Relaxed structures: Hf2CN

The amount of S in Hf2CN was varied, by putting it in place of one N atom in cells of 32 and 16 atoms. In each cell the atoms and the lattice relaxed.

Hf2CN (P4/mmm), relaxed in LAK (VASP):
{"group": "P4/mmm", "cell": {"a": 3.255, "c": 4.601}, "sites": [["C", "1c", 0.5, 0.5, 0], ["Hf", "1a", 0, 0, 0], ["Hf", "1d", 0.5, 0.5, 0.5], ["N", "1b", 0, 0, 0.5]]}

S substituting for N in Hf2CN (P4/mmm), 12.5% S, relaxed in r2SCAN (VASP):
{"group": "I4/mmm", "cell": {"a": 9.242, "c": 9.21}, "sites": [["C", "16n", 0, 0.2496, 0.2493], ["Hf", "4d", 0, 0.5, 0.25], ["Hf", "4e", 0, 0, 0.2335], ["Hf", "8f", 0.25, 0.25, 0.25], ["Hf", "8i", 0, 0.2539, 0], ["Hf", "8j", 0, 0.2668, 0.5], ["N", "2a", 0, 0, 0], ["N", "4c", 0, 0.5, 0], ["N", "8h", 0.2492, 0.2492, 0], ["S", "2b", 0, 0, 0.5]]}

S substituting for N in Hf2CN (P4/mmm), 12.5% S, relaxed in PBE (VASP):
{"group": "I4/mmm", "cell": {"a": 9.279, "c": 9.248}, "sites": [["C", "16n", 0, 0.2497, 0.2495], ["Hf", "4d", 0, 0.5, 0.25], ["Hf", "4e", 0, 0, 0.2336], ["Hf", "8f", 0.25, 0.25, 0.25], ["Hf", "8i", 0, 0.2535, 0], ["Hf", "8j", 0, 0.2667, 0.5], ["N", "2a", 0, 0, 0], ["N", "4c", 0, 0.5, 0], ["N", "8h", 0.2494, 0.2494, 0], ["S", "2b", 0, 0, 0.5]]}

S substituting for N in Hf2CN (P4/mmm), 25% S, relaxed in r2SCAN (VASP):
{"group": "I4/mmm", "cell": {"a": 6.592, "c": 9.299}, "sites": [["C", "8f", 0.25, 0.25, 0.25], ["Hf", "4d", 0, 0.5, 0.25], ["Hf", "4e", 0, 0, 0.262], ["Hf", "8h", 0.2359, 0.2359, 0.5], ["N", "2b", 0, 0, 0.5], ["N", "4c", 0, 0.5, 0], ["S", "2a", 0, 0, 0]]}

S substituting for N in Hf2CN (P4/mmm), 25% S, relaxed in PBE (VASP):
{"group": "I4/mmm", "cell": {"a": 6.617, "c": 9.338}, "sites": [["C", "8f", 0.25, 0.25, 0.25], ["Hf", "4d", 0, 0.5, 0.25], ["Hf", "4e", 0, 0, 0.262], ["Hf", "8h", 0.2361, 0.2361, 0.5], ["N", "2b", 0, 0, 0.5], ["N", "4c", 0, 0.5, 0], ["S", "2a", 0, 0, 0]]}

S substituting for N in Hf2CN (P4/mmm), 25% S, relaxed in LAK (VASP):
{"group": "I4/mmm", "cell": {"a": 6.637, "c": 9.36}, "sites": [["C", "8f", 0.25, 0.25, 0.25], ["Hf", "4d", 0, 0.5, 0.25], ["Hf", "4e", 0, 0, 0.262], ["Hf", "8h", 0.2358, 0.2358, 0.5], ["N", "2b", 0, 0, 0.5], ["N", "4c", 0, 0.5, 0], ["S", "2a", 0, 0, 0]]}
